Ge5Si10C (P3m1)

Ge5Si10C was built from Sn5Si10C (P3m1; itself made from Si by substitution) by replacing Sn by Ge.

The geometry is from r2SCAN (VASP, 520 eV cutoff) under symmetry constraints. Values from the machine-learned potential MACE-MPA-0 follow a separate relaxation.

Computing times, on virtual CPUs of a shared Intel Xeon server
Method | k-points | One run
r2SCAN (VASP) | 9×9×1 | not given
r2SCAN (GPAW) | 9×9×1 | 3 min on 6 CPUs
SCAN (VASP) | 9×9×1 | not given
HSE06 (VASP) | 8×8×1 | not given
HSEsol (VASP) | 8×8×1 | not given
MACE-MPA-0 | n/a | under 1 s on 1 CPU
One run is the wall time to compute the 16-atom cell from scratch, at fixed geometry with those k-points, plus any analysis of its bands, orbitals and charges, which differs between methods. HSE06 (VASP) takes its exact exchange from every second k-point along each axis. HSEsol (VASP) takes its exact exchange from every second k-point along each axis.

The formation energy's elemental references include diamond-cubic C. The density of states is a broadened average over interpolated bands, and can be 20% or more from the value at the Fermi level itself.

Formation energy (eV/atom): r2SCAN gives 0.163, MACE-MPA-0 gives 0.146
Volume per atom (Å³): r2SCAN gives 19.71, MACE-MPA-0 gives 20.22
Bulk modulus (GPa): MACE-MPA-0 gives 74
Density of states within 0.4 eV of E_F (states/eV per atom): r2SCAN gives 0.06

It has no band gap in r2SCAN, and the states at the Fermi level are mainly Ge p and Si p. It has none in HSE06 or HSEsol either.

At 0 K, MACE-MPA-0 finds no imaginary vibration in a supercell of 64 atoms. In r2SCAN it is unstable against its elements.

The crystal is trigonal (P3m1). Its primitive cell in POSCAR format:
Ge5Si10C
1.0
3.8033 0 0
-1.9016 3.2937 0
0 0 25.1769
C Si Ge
1 10 5
Direct
0.3333 0.6667 0.3539
0.6667 0.3333 0.1499
0.3333 0.6667 0.118
0.6667 0.3333 0.2437
0.3333 0.6667 0.2774
0.6667 0.3333 0.4745
0.3333 0.6667 0.6035
0.6667 0.3333 0.7329
0.3333 0.6667 0.7647
0.6667 0.3333 0.8906
0.3333 0.6667 0.8588
0.3333 0.6667 0.0227
0.6667 0.3333 0.3784
0.3333 0.6667 0.508
0.6667 0.3333 0.6372
0.6667 0.3333 0.9859